Relaxed structures: Al2BP2As

Biaxial strain was applied to Al2BP2As in the (001) plane. Positive strain is tensile. Indices refer to the conventional cell of the ordered crystal (I-4m2). The atoms and the rest of the lattice relaxed, so that the only stress is the imposed one.

Al2BP2As (I-4m2), relaxed in LDA (GPAW):
{"group": "I-4m2", "cell": {"a": 3.615, "c": 16.155}, "sites": [["Al", "4e", 0, 0, 0.3445], ["As", "2d", 0, 0.5, 0.75], ["B", "2a", 0, 0, 0], ["P", "4f", 0, 0.5, 0.0651]]}

Al2BP2As (I-4m2), -0.8% biaxial strain in the (001) plane, relaxed in r2SCAN (VASP):
{"group": "I-4m2", "cell": {"a": 3.625, "c": 16.331}, "sites": [["Al", "4e", 0, 0, 0.3441], ["As", "2d", 0, 0.5, 0.75], ["B", "2a", 0, 0, 0], ["P", "4f", 0, 0.5, 0.0661]]}

Al2BP2As (I-4m2), -0.8% biaxial strain in the (001) plane, relaxed in PBEsol (Quantum ESPRESSO):
{"group": "I-4m2", "cell": {"a": 3.609, "c": 16.35}, "sites": [["Al", "4e", 0, 0, 0.3445], ["As", "2d", 0, 0.5, 0.75], ["B", "2a", 0, 0, 0], ["P", "4f", 0, 0.5, 0.065]]}

Al2BP2As (I-4m2), -0.8% biaxial strain in the (001) plane, relaxed in LDA (GPAW):
{"group": "I-4m2", "cell": {"a": 3.587, "c": 16.251}, "sites": [["Al", "4e", 0, 0, 0.3445], ["As", "2d", 0, 0.5, 0.75], ["B", "2a", 0, 0, 0], ["P", "4f", 0, 0.5, 0.065]]}

Al2BP2As (I-4m2), -1.6% biaxial strain in the (001) plane, relaxed in r2SCAN (VASP):
{"group": "I-4m2", "cell": {"a": 3.596, "c": 16.419}, "sites": [["Al", "4e", 0, 0, 0.3441], ["As", "2d", 0, 0.5, 0.75], ["B", "2a", 0, 0, 0], ["P", "4f", 0, 0.5, 0.0659]]}

Al2BP2As (I-4m2), -1.6% biaxial strain in the (001) plane, relaxed in PBEsol (Quantum ESPRESSO):
{"group": "I-4m2", "cell": {"a": 3.58, "c": 16.443}, "sites": [["Al", "4e", 0, 0, 0.3445], ["As", "2d", 0, 0.5, 0.75], ["B", "2a", 0, 0, 0], ["P", "4f", 0, 0.5, 0.0649]]}

Al2BP2As (I-4m2), -1.6% biaxial strain in the (001) plane, relaxed in LDA (GPAW):
{"group": "I-4m2", "cell": {"a": 3.558, "c": 16.345}, "sites": [["Al", "4e", 0, 0, 0.3445], ["As", "2d", 0, 0.5, 0.75], ["B", "2a", 0, 0, 0], ["P", "4f", 0, 0.5, 0.0648]]}

Al2BP2As (I-4m2), -2.4% biaxial strain in the (001) plane, relaxed in r2SCAN (VASP):
{"group": "I-4m2", "cell": {"a": 3.567, "c": 16.505}, "sites": [["Al", "4e", 0, 0, 0.3441], ["As", "2d", 0, 0.5, 0.75], ["B", "2a", 0, 0, 0], ["P", "4f", 0, 0.5, 0.0657]]}

Al2BP2As (I-4m2), -2.4% biaxial strain in the (001) plane, relaxed in PBEsol (Quantum ESPRESSO):
{"group": "I-4m2", "cell": {"a": 3.551, "c": 16.535}, "sites": [["Al", "4e", 0, 0, 0.3445], ["As", "2d", 0, 0.5, 0.75], ["B", "2a", 0, 0, 0], ["P", "4f", 0, 0.5, 0.0647]]}

Al2BP2As (I-4m2), -2.4% biaxial strain in the (001) plane, relaxed in LDA (GPAW):
{"group": "I-4m2", "cell": {"a": 3.529, "c": 16.437}, "sites": [["Al", "4e", 0, 0, 0.3445], ["As", "2d", 0, 0.5, 0.75], ["B", "2a", 0, 0, 0], ["P", "4f", 0, 0.5, 0.0647]]}

Al2BP2As (I-4m2), -2.4% biaxial strain in the (001) plane, other dimensions held, relaxed in r2SCAN (VASP):
{"group": "I-4m2", "cell": {"a": 3.567, "c": 16.242}, "sites": [["Al", "4e", 0, 0, 0.3442], ["As", "2d", 0, 0.5, 0.75], ["B", "2a", 0, 0, 0], ["P", "4f", 0, 0.5, 0.0657]]}

Al2BP2As (I-4m2), -2.4% biaxial strain in the (001) plane, other dimensions held, relaxed in PBEsol (Quantum ESPRESSO):
{"group": "I-4m2", "cell": {"a": 3.551, "c": 16.254}, "sites": [["Al", "4e", 0, 0, 0.3446], ["As", "2d", 0, 0.5, 0.75], ["B", "2a", 0, 0, 0], ["P", "4f", 0, 0.5, 0.0647]]}

Al2BP2As (I-4m2), -2.4% biaxial strain in the (001) plane, other dimensions held, relaxed in LDA (GPAW):
{"group": "I-4m2", "cell": {"a": 3.529, "c": 16.155}, "sites": [["Al", "4e", 0, 0, 0.3446], ["As", "2d", 0, 0.5, 0.75], ["B", "2a", 0, 0, 0], ["P", "4f", 0, 0.5, 0.0646]]}
